Tetragonal Mg4HfAg from first principles

Mg4HfAg was derived from Mg4ScAg (P4/mmm) by replacing Sc by Hf.

Structure relaxed by PBEsol in our DFT code. Relaxed separately: the machine-learned potential PET-MAD-S 1.6.

Computing times, on virtual CPUs of a shared AMD EPYC server
Method | k-points | One run
PBEsol (our DFT code) | 11×11×3 | 21 s on 1 CPU
r2SCAN+rVV10 (VASP) | 11×11×3 | not given
TM (VASP) | 11×11×3 | not given
HSE06 (our DFT code) | 9×9×3 | 36 s on 4 CPUs
PET-MAD-S 1.6 | n/a | under 1 s on 1 CPU
One run is the wall time to compute the 6-atom cell from scratch, at fixed geometry with those k-points, plus any analysis of its bands, orbitals and charges, which differs between methods.

PBEsol: This metal's shear constants change too much with the k-mesh or smearing to give. The plasma energy is the unscreened one, from the bands' slopes on the Fermi surface, which was sampled on a fine grid of its own, and not on the k-mesh. It is not the plasmon's energy, which is shifted by transitions between bands. Among metals that have been measured, Drude fits to optical data mostly come within 10% of such values for simple and noble metals. They are up to about 40% lower for transition metals and their compounds, and lower still for strongly correlated ones. The mean over directions is a root mean square. Spin-orbit coupling can matter with Hf: in tests on metals with 5d elements, it lowered the plasma energy by 5% typically and 17% at most. The resistivity is only the part that phonons cause in a perfect, ordered crystal, by the Boltzmann equation with harmonic phonons and no thermal expansion. In tests, half of 74 compounds measured 1.1 to 2 times r2SCAN's value, or 1.2 to 2.1 times PBEsol's, in part from their defects. A quarter measured more, carbides often several times as much, and a few about a third less than was computed. Spin-orbit coupling is left out, and can matter with Hf: in tests with Ta, W, Re, Ir and Pt, leaving it out put the resistivity 4 to 36% low. The mean over directions is the inverse of the mean conductivity, and is near a polycrystal's value.

Tetragonal, P4/mmm (No. 123), with a = 3.121 Å, c = 12.541 Å
Mg 2g (0, 0, 0.3584), 2h (1/2, 1/2, 0.1754)
Hf 1a (0, 0, 0)
Ag 1d (1/2, 1/2, 1/2)

Method | Formation energy (eV/atom) | Volume per atom (Å³) | Resistivity from phonons at 300 K (mean over directions), in μΩ cm | Drude plasma energy (mean over directions), in eV
PBEsol | −0.031 | 20.35 | 15.0 | 5.26
PET-MAD-S 1.6 | −0.023 | 20.56 | n/a | n/a

It has no band gap in PBEsol. It has none in HSE06 either. Local-orbital PBEsol in the program CP2K has no result, as its relaxation didn't settle in 14 steps.

At 0 K, PBEsol finds no imaginary vibration in a supercell of 192 atoms.